Crystal record: In5GaN2Bi4 (C2)

In5GaN2Bi4 was derived from In5GaAs2Sb4 (C2; itself made from InSb by substitution) by replacing Sb by Bi, then replacing As by N.

Method
The geometry is from r2SCAN (our DFT code, 500 eV cutoff) under symmetry constraints. Values from the hybrid HSE06 (our DFT code) follow a separate relaxation.

Computing times, on virtual CPUs of a shared AMD EPYC server
Method | k-points | One run
r2SCAN (our DFT code) | 5×5×4 | 2.4 min on 1 CPU
r2SCAN+SOC (our DFT code) | 5×5×4 | 2.1 min on 4 CPUs
HSE06 (our DFT code) | 5×5×4 | 2.3 min on 6 CPUs
One run is the wall time to compute the 12-atom cell from scratch, at fixed geometry with those k-points, plus any analysis of its bands, orbitals and charges, which differs between methods.

The cell's proportions changed by 42% as it relaxed. r2SCAN: This metal's phonons change too much with the k-mesh or smearing to give. HSE06 tends to make a metal's bands too wide and its moments too large, so a GGA is often nearer to measurement. The density of states is a broadened average over interpolated bands, and can be 20% or more from the value at the Fermi level itself.

Structure
data_In5GaN2Bi4
_symmetry_space_group_name_H-M 'C2'
_symmetry_Int_Tables_number 5
_cell_length_a 14.621
_cell_length_b 6.703
_cell_length_c 6.804
_cell_angle_alpha 90
_cell_angle_beta 103.31
_cell_angle_gamma 90
loop_
_atom_site_label
_atom_site_fract_x
_atom_site_fract_y
_atom_site_fract_z
Ga1 0 0.2367 0
N1 0.0006 0.0767 0.7605
In1 0.3608 0.43 0.1636
In2 0 0.2676 0.5
In3 0.1344 0.921 0.2994
Bi1 0.1486 0.5193 0.0738
Bi2 0.3407 0.0509 0.4198

Stability
At 0 K, r2SCAN finds no imaginary vibration at the zone centre, though PBEsol in our DFT code finds a vibration that is very soft or unstable. In r2SCAN it is unstable against its elements.

Properties
Property | Method and value
Formation energy (eV/atom) | r2SCAN gives 0.098, HSE06 gives 0.170
Volume per atom (Å³) | r2SCAN gives 27.04, HSE06 gives 26.81
Density of states within 0.4 eV of E_F (states/eV per atom) | r2SCAN gives 0.36, HSE06 gives 0.33

It has no band gap in r2SCAN. It has none in HSE06 either. With 7×7×5 k-points in place of 5×5×4, r2SCAN gives a density of states within 0.4 eV of E_F of 0.43 states/eV per atom. PBEsol in the program VASP has no result, as its relaxation didn't settle in 14 steps. Local-orbital PBEsol in the program SIESTA has no result, as it relaxes the crystal to another structure.